Relaxed structures: HfZrCN

In HfZrCN, one Hf atom in 7 was replaced by Na, Ti or Mo. All runs used one cell of 28 atoms, in which the atoms and the lattice relaxed.

Na substituting for Hf in HfZrCN (R3m), 1 in 7, relaxed in PBE:
{"group": "R3", "cell": {"a": 8.682, "c": 16.049}, "sites": [["C", "3a", 0, 0, 0.7494], ["C", "9b", 0.0458, 0.8083, 0.4154], ["C", "9b", 0.1337, 0.4165, 0.7518], ["Hf", "9b", 0.0487, 0.8081, 0.6681], ["Hf", "9b", 0.1404, 0.4255, 0.0009], ["N", "3a", 0, 0, 0.2505], ["N", "9b", 0.0503, 0.7987, 0.9143], ["N", "9b", 0.1408, 0.4289, 0.2521], ["Na", "3a", 0, 0, 0.9976], ["Zr", "3a", 0, 0, 0.4993], ["Zr", "9b", 0.0479, 0.8126, 0.1635], ["Zr", "9b", 0.1464, 0.4305, 0.5016]]}

Mo substituting for Hf in HfZrCN (R3m), 1 in 7, relaxed in PBE:
{"group": "R3", "cell": {"a": 8.626, "c": 15.997}, "sites": [["C", "3a", 0, 0, 0.7482], ["C", "9b", 0.0471, 0.8087, 0.4149], ["C", "9b", 0.1433, 0.4288, 0.7486], ["Hf", "9b", 0.0483, 0.8072, 0.6668], ["Hf", "9b", 0.1428, 0.4255, 0.0001], ["Mo", "3a", 0, 0, 0.0128], ["N", "3a", 0, 0, 0.2518], ["N", "9b", 0.0458, 0.808, 0.918], ["N", "9b", 0.1425, 0.4291, 0.2518], ["Zr", "3a", 0, 0, 0.4982], ["Zr", "9b", 0.0487, 0.8123, 0.1641], ["Zr", "9b", 0.1402, 0.4303, 0.4986]]}
